Crystal record: Au3Ag6Sn2Bi (P3m1)

This crystal was modelled from Ni3Cu6Sn2Bi (P3m1; itself made from Cu3Sn by substitution) by replacing Cu by Ag, then replacing Ni by Au.

Our DFT code relaxed the cell in r2SCAN, with our DFT code's soft PAW datasets, plane waves to 500 eV, Gaussian smearing of 0.1 eV. A copy was also relaxed with PBEsol (our DFT code), the machine-learned potential PET-OMat-S and r2SCAN+rVV10 (our DFT code).

Computing times, on virtual CPUs of a shared AMD EPYC server
Method | k-points | One run
r2SCAN (our DFT code) | 9×9×3 | 2.1 min on 1 CPU
r2SCAN (VASP) | 9×9×3 | not given
PBEsol (our DFT code) | 9×9×3 | 89 s on 1 CPU
r2SCAN+rVV10 (our DFT code) | 9×9×3 | 80 s on 1 CPU
HSE06 (our DFT code) | 9×9×3 | 72 s on 16 CPUs
PET-OMat-S | n/a | under 1 s on 1 CPU
One run is the wall time to compute the 12-atom cell from scratch, at fixed geometry with those k-points, plus any analysis of its bands, orbitals and charges, which differs between methods.

A machine-learned potential finds that this structure, once disturbed, distorts and gains at least 31 meV per atom. The density of states is a broadened average over interpolated bands, and can be 20% or more from the value at the Fermi level itself.

Trigonal, P3m1 (No. 156), with a = 4.800 Å, c = 11.943 Å
Au 1a (0, 0, 0.5125), 1c (2/3, 1/3, 0.1532), 1b (1/3, 2/3, 0.3380)
Ag 1a (0, 0, 0.7510), 1a (0, 0, 0.2555), 1c (2/3, 1/3, 0.9036), 1c (2/3, 1/3, 0.6740), 1b (1/3, 2/3, 0.1047), 1b (1/3, 2/3, 0.8315)
Sn 1c (2/3, 1/3, 0.3918), 1b (1/3, 2/3, 0.5857)
Bi 1a (0, 0, 0.9984)

At 0 K, PET-OMat-S finds almost no stiffness against one strain. In r2SCAN it is unstable against its elements.

Method | Formation energy (eV/atom) | Volume per atom (Å³) | Density of states within 0.4 eV of E_F (states/eV per atom)
r2SCAN | 0.063 | 19.86 | 0.30
PBEsol | 0.010 | 19.08 | 0.30
PET-OMat-S | 0.001 | 20.43 | n/a
r2SCAN+rVV10 | 0.056 | 19.40 | 0.29

It has no band gap in r2SCAN. It has none in HSE06 either.